Relaxed structures: InGa2P2As

In InGa2P2As, every Ga atom was replaced by B or Al. Each began in the structure of InGa2P2As, and the atoms and the lattice relaxed within its symmetry.

InGa2P2As (P3m1), relaxed in PBE (Quantum ESPRESSO):
{"group": "P3m1", "cell": {"a": 4.058, "c": 9.96}, "sites": [["As", "1a", 0, 0, 0.2501], ["Ga", "1a", 0, 0, 0.0002], ["Ga", "1c", "2/3", "1/3", 0.3338], ["In", "1b", "1/3", "2/3", 0.6674], ["P", "1b", "1/3", "2/3", 0.9262], ["P", "1c", "2/3", "1/3", 0.5724]]}

InGa2P2As (P3m1), relaxed in r2SCAN (VASP):
{"group": "P3m1", "cell": {"a": 4.013, "c": 9.857}, "sites": [["As", "1a", 0, 0, 0.2501], ["Ga", "1a", 0, 0, 0.001], ["Ga", "1c", "2/3", "1/3", 0.333], ["In", "1b", "1/3", "2/3", 0.6675], ["P", "1b", "1/3", "2/3", 0.9269], ["P", "1c", "2/3", "1/3", 0.5715]]}

InB2P2As (P3m1), relaxed in revPBE+D3(BJ) (CP2K):
{"group": "P3m1", "cell": {"a": 3.416, "c": 9.244}, "sites": [["As", "1a", 0, 0, 0.2444], ["B", "1a", 0, 0, 0.02], ["B", "1c", "2/3", "1/3", 0.3181], ["In", "1b", "1/3", "2/3", 0.6841], ["P", "1b", "1/3", "2/3", 0.9586], ["P", "1c", "2/3", "1/3", 0.5248]]}

InAl2P2As (P3m1), relaxed in PBEsol (VASP):
{"group": "P3m1", "cell": {"a": 4.012, "c": 9.835}, "sites": [["Al", "1a", 0, 0, 0.9995], ["Al", "1c", "2/3", "1/3", 0.3332], ["As", "1a", 0, 0, 0.2497], ["In", "1b", "1/3", "2/3", 0.6681], ["P", "1b", "1/3", "2/3", 0.9271], ["P", "1c", "2/3", "1/3", 0.5725]]}

InAl2P2As (P3m1), relaxed in PBE (Quantum ESPRESSO):
{"group": "P3m1", "cell": {"a": 4.049, "c": 9.933}, "sites": [["Al", "1a", 0, 0, 0.9999], ["Al", "1c", "2/3", "1/3", 0.3333], ["As", "1a", 0, 0, 0.2498], ["In", "1b", "1/3", "2/3", 0.6678], ["P", "1b", "1/3", "2/3", 0.9276], ["P", "1c", "2/3", "1/3", 0.5716]]}

InAl2P2As (P3m1), relaxed in revPBE+D3(BJ) (CP2K):
{"group": "P3m1", "cell": {"a": 3.976, "c": 9.772}, "sites": [["Al", "1a", 0, 0, 0.0005], ["Al", "1c", "2/3", "1/3", 0.3321], ["As", "1a", 0, 0, 0.2495], ["In", "1b", "1/3", "2/3", 0.6689], ["P", "1b", "1/3", "2/3", 0.9291], ["P", "1c", "2/3", "1/3", 0.57]]}

InAl2P2As (P3m1), held on the lattice of InGa2P2As, relaxed in PBEsol (VASP):
{"group": "P3m1", "cell": {"a": 4.001, "c": 9.827}, "sites": [["Al", "1a", 0, 0, 0.9996], ["Al", "1c", "2/3", "1/3", 0.3332], ["As", "1a", 0, 0, 0.2495], ["In", "1b", "1/3", "2/3", 0.6683], ["P", "1b", "1/3", "2/3", 0.9271], ["P", "1c", "2/3", "1/3", 0.5723]]}

InAl2P2As (P3m1), held on the lattice of InGa2P2As, relaxed in revPBE+D3(BJ) (CP2K):
{"group": "P3m1", "cell": {"a": 3.99, "c": 9.818}, "sites": [["Al", "1a", 0, 0, 0.0007], ["Al", "1c", "2/3", "1/3", 0.3323], ["As", "1a", 0, 0, 0.2495], ["In", "1b", "1/3", "2/3", 0.6687], ["P", "1b", "1/3", "2/3", 0.9288], ["P", "1c", "2/3", "1/3", 0.57]]}
